Relaxed structures: In2AlP2Sb

A uniaxial stress strained In2AlP2Sb along [001]. Positive strain is tensile. Indices refer to the conventional cell of the ordered crystal (Imm2). On the tetragonal axes of the simpler crystal in which Al and In aren't told apart, [001] is of the type <001>. The atoms and the rest of the lattice relaxed, so that the only stress is the imposed one.

In2AlP2Sb (Imm2), relaxed in SCAN (VASP):
{"group": "Imm2", "cell": {"a": 4.192, "b": 4.239, "c": 17.905}, "sites": [["Al", "2b", 0, 0.5, 0.4286], ["In", "2b", 0, 0.5, 0.0793], ["In", "2b", 0, 0.5, 0.7417], ["P", "2a", 0, 0, 0.6611], ["P", "2a", 0, 0, 0.9977], ["Sb", "2a", 0, 0, 0.3415]]}

In2AlP2Sb (Imm2), -1% uniaxial strain along [001], relaxed in r2SCAN (VASP):
{"group": "Imm2", "cell": {"a": 4.217, "b": 4.266, "c": 17.79}, "sites": [["Al", "2b", 0, 0.5, 0.4286], ["In", "2b", 0, 0.5, 0.0793], ["In", "2b", 0, 0.5, 0.7416], ["P", "2a", 0, 0, 0.661], ["P", "2a", 0, 0, 0.9975], ["Sb", "2a", 0, 0, 0.342]]}

In2AlP2Sb (Imm2), -1% uniaxial strain along [001], relaxed in PBEsol (VASP):
{"group": "Imm2", "cell": {"a": 4.207, "b": 4.251, "c": 17.7}, "sites": [["Al", "2b", 0, 0.5, 0.4288], ["In", "2b", 0, 0.5, 0.0794], ["In", "2b", 0, 0.5, 0.7414], ["P", "2a", 0, 0, 0.661], ["P", "2a", 0, 0, 0.9978], ["Sb", "2a", 0, 0, 0.3417]]}

In2AlP2Sb (Imm2), +1% uniaxial strain along [001], relaxed in r2SCAN (VASP):
{"group": "Imm2", "cell": {"a": 4.189, "b": 4.236, "c": 18.149}, "sites": [["Al", "2b", 0, 0.5, 0.4284], ["In", "2b", 0, 0.5, 0.0794], ["In", "2b", 0, 0.5, 0.7418], ["P", "2a", 0, 0, 0.6611], ["P", "2a", 0, 0, 0.9975], ["Sb", "2a", 0, 0, 0.3418]]}

In2AlP2Sb (Imm2), +1% uniaxial strain along [001], relaxed in PBEsol (VASP):
{"group": "Imm2", "cell": {"a": 4.178, "b": 4.221, "c": 18.057}, "sites": [["Al", "2b", 0, 0.5, 0.4285], ["In", "2b", 0, 0.5, 0.0795], ["In", "2b", 0, 0.5, 0.7416], ["P", "2a", 0, 0, 0.6611], ["P", "2a", 0, 0, 0.9978], ["Sb", "2a", 0, 0, 0.3414]]}

In2AlP2Sb (Imm2), +2% uniaxial strain along [001], relaxed in r2SCAN (VASP):
{"group": "Imm2", "cell": {"a": 4.176, "b": 4.222, "c": 18.329}, "sites": [["Al", "2b", 0, 0.5, 0.4283], ["In", "2b", 0, 0.5, 0.0795], ["In", "2b", 0, 0.5, 0.7419], ["P", "2a", 0, 0, 0.6612], ["P", "2a", 0, 0, 0.9975], ["Sb", "2a", 0, 0, 0.3417]]}

In2AlP2Sb (Imm2), +2% uniaxial strain along [001], relaxed in PBEsol (VASP):
{"group": "Imm2", "cell": {"a": 4.165, "b": 4.207, "c": 18.236}, "sites": [["Al", "2b", 0, 0.5, 0.4284], ["In", "2b", 0, 0.5, 0.0796], ["In", "2b", 0, 0.5, 0.7417], ["P", "2a", 0, 0, 0.6612], ["P", "2a", 0, 0, 0.9979], ["Sb", "2a", 0, 0, 0.3413]]}

In2AlP2Sb (Imm2), +2% uniaxial strain along [001], relaxed in SCAN (VASP):
{"group": "Imm2", "cell": {"a": 4.17, "b": 4.208, "c": 18.258}, "sites": [["Al", "2b", 0, 0.5, 0.4282], ["In", "2b", 0, 0.5, 0.0798], ["In", "2b", 0, 0.5, 0.7421], ["P", "2a", 0, 0, 0.6611], ["P", "2a", 0, 0, 0.9976], ["Sb", "2a", 0, 0, 0.3412]]}

In2AlP2Sb (Imm2), +2% uniaxial strain along [001], other dimensions held, relaxed in r2SCAN (VASP):
{"group": "Imm2", "cell": {"a": 4.2, "b": 4.254, "c": 18.329}, "sites": [["Al", "2b", 0, 0.5, 0.4282], ["In", "2b", 0, 0.5, 0.0794], ["In", "2b", 0, 0.5, 0.7418], ["P", "2a", 0, 0, 0.6612], ["P", "2a", 0, 0, 0.9976], ["Sb", "2a", 0, 0, 0.3417]]}

In2AlP2Sb (Imm2), +2% uniaxial strain along [001], other dimensions held, relaxed in PBEsol (VASP):
{"group": "Imm2", "cell": {"a": 4.192, "b": 4.236, "c": 18.236}, "sites": [["Al", "2b", 0, 0.5, 0.4284], ["In", "2b", 0, 0.5, 0.0796], ["In", "2b", 0, 0.5, 0.7417], ["P", "2a", 0, 0, 0.6612], ["P", "2a", 0, 0, 0.9979], ["Sb", "2a", 0, 0, 0.3413]]}
